Relaxed structures: La2Ir4GaAs3

One point defect at a time was put into La2Ir4GaAs3: Ir-on-La antisite; Ir vacancy (site 3 of 3). The perfect cell has 30 atoms. Its lattice was held, and the atoms relaxed.

La2Ir4GaAs3 (P-4m2), relaxed in r2SCAN:
{"group": "P-4m2", "cell": {"a": 4.244, "c": 10.312}, "sites": [["As", "1d", 0, 0, 0.5], ["As", "2g", 0, 0.5, 0.1359], ["Ga", "1c", 0.5, 0.5, 0.5], ["Ir", "1a", 0, 0, 0], ["Ir", "1b", 0.5, 0.5, 0], ["Ir", "2g", 0, 0.5, 0.3719], ["La", "2g", 0, 0.5, 0.746]]}

La2Ir4GaAs3 (P-4m2), relaxed in PBEsol:
{"group": "P-4m2", "cell": {"a": 4.204, "c": 10.294}, "sites": [["As", "1d", 0, 0, 0.5], ["As", "2g", 0, 0.5, 0.1361], ["Ga", "1c", 0.5, 0.5, 0.5], ["Ir", "1a", 0, 0, 0], ["Ir", "1b", 0.5, 0.5, 0], ["Ir", "2g", 0, 0.5, 0.3706], ["La", "2g", 0, 0.5, 0.7472]]}

A neutral Ir-on-La antisite in La2Ir4GaAs3 (P-4m2), 30-atom cell, relaxed in r2SCAN:
30
Lattice="4.2443 4.2443 0 -8.4886 4.2443 0 0 0 10.3123" pbc="T T T"
Ir -4.171 4.268 0.001
Ir -0.021 4.28 0.011
Ir -2.029 2.106 0.112
Ir -2.117 6.401 0.054
Ir 1.992 2.129 0.154
As -6.298 4.245 1.399
As -2.076 4.239 1.442
As 2.028 4.238 1.451
Ir 0.008 1.001 2.16
La -4.254 6.395 2.611
La -4.228 2.141 2.655
Ir -6.5 4.307 3.826
Ir -2.119 4.293 3.871
Ir 2.286 4.442 3.852
Ga 1.999 2.26 5.016
As -4.31 4.237 5.12
As 0.06 4.279 5.107
Ga -2.053 2.235 5.228
Ga -2.134 6.417 5.175
As 0.019 0.087 5.294
Ir -4.339 6.354 6.384
Ir -4.232 2.153 6.497
Ir 0.048 2.224 6.565
La -6.396 4.25 7.71
La -2.117 4.318 7.673
La 2.148 4.291 7.711
As -0.004 2.164 8.946
As -4.301 6.335 8.86
As -4.198 2.15 8.957
Ir -4.26 8.419 10.075

A neutral Ir-on-La antisite in La2Ir4GaAs3 (P-4m2), 30-atom cell, relaxed in PBEsol:
30
Lattice="4.2043 4.2043 0 -8.4087 4.2043 0 0 0 10.2944" pbc="T T T"
Ir -4.144 4.227 0.01
Ir -0.018 4.234 0.013
Ir -2.105 6.334 0.041
Ir -2.018 2.089 0.101
Ir 1.998 2.102 0.123
As -6.239 4.196 1.402
As -2.06 4.198 1.444
As 2.014 4.194 1.442
Ir 0.021 1.046 2.16
La -4.197 2.121 2.646
La -4.212 6.336 2.608
Ir -6.437 4.26 3.814
Ir 2.276 4.433 3.823
Ir -2.093 4.235 3.856
Ga 1.988 2.254 4.969
As -4.27 4.19 5.106
As 0.067 4.247 5.094
Ga -2.127 6.344 5.17
As 0.02 0.077 5.288
Ga -2.038 2.217 5.253
Ir -4.32 6.282 6.388
Ir -4.204 2.126 6.506
Ir 0.075 2.205 6.554
La -6.34 4.195 7.7
La -2.1 4.275 7.673
La 2.131 4.257 7.702
As -4.266 6.269 8.846
As -4.162 2.13 8.942
As -0.001 2.143 8.926
Ir -4.224 8.343 10.079

A neutral Ir vacancy (site 3 of 3) in La2Ir4GaAs3 (P-4m2), 30-atom cell, relaxed in r2SCAN:
29
Lattice="4.2443 4.2443 0 -8.4886 4.2443 0 0 0 10.3123" pbc="T T T"
Ir -2.122 6.366 0.015
As -6.35 4.236 1.427
As 2.122 4.244 1.371
As -2.139 4.252 1.427
La 0 2.122 2.523
La -4.229 6.375 2.649
La -0.016 6.358 2.649
Ir 2.122 4.244 3.785
Ir -2.109 4.215 3.871
Ir -6.379 4.273 3.871
As -0.02 0.064 5.159
Ga -1.999 2.087 5.186
Ga 1.999 2.157 5.186
As -4.244 4.244 5.166
As 0.02 4.18 5.159
Ga -2.122 6.366 5.215
Ir -4.146 2.075 6.453
Ir -4.342 6.413 6.453
La -6.375 4.221 7.66
La 2.122 4.244 7.731
La -2.114 4.268 7.66
As 0 2.122 8.91
As -4.247 2.15 8.901
As -4.242 6.338 8.901
Ir -2.127 2.132 10.305
Ir -8.477 4.239 10.286
Ir -4.244 4.244 10.304
Ir -0.012 4.25 10.286
Ir -6.361 6.357 10.305

A neutral Ir vacancy (site 3 of 3) in La2Ir4GaAs3 (P-4m2), 30-atom cell, relaxed in PBEsol:
29
Lattice="4.2043 4.2043 0 -8.4087 4.2043 0 0 0 10.2944" pbc="T T T"
Ir -2.102 6.307 0.011
As -6.293 4.196 1.422
As -2.116 4.213 1.422
As 2.102 4.204 1.366
La 0 2.102 2.513
La -4.199 6.319 2.633
La -0.005 6.294 2.633
Ir 2.102 4.204 3.777
Ir -6.318 4.236 3.851
Ir -2.091 4.173 3.851
As -0.018 0.08 5.163
Ga -1.938 2.071 5.212
Ga 1.938 2.133 5.212
As 0.018 4.124 5.163
As -4.204 4.204 5.159
Ga -2.102 6.307 5.201
Ir 0.098 6.257 6.445
Ir -4.302 6.356 6.445
La -6.307 4.176 7.66
La -2.102 4.233 7.66
La 2.102 4.204 7.735
As 0 2.102 8.844
As -4.205 2.126 8.883
As -4.203 6.283 8.883
Ir -2.097 2.112 10.281
Ir -8.397 4.207 10.264
Ir -4.204 4.204 10.288
Ir -0.011 4.202 10.264
Ir -6.312 6.296 10.281
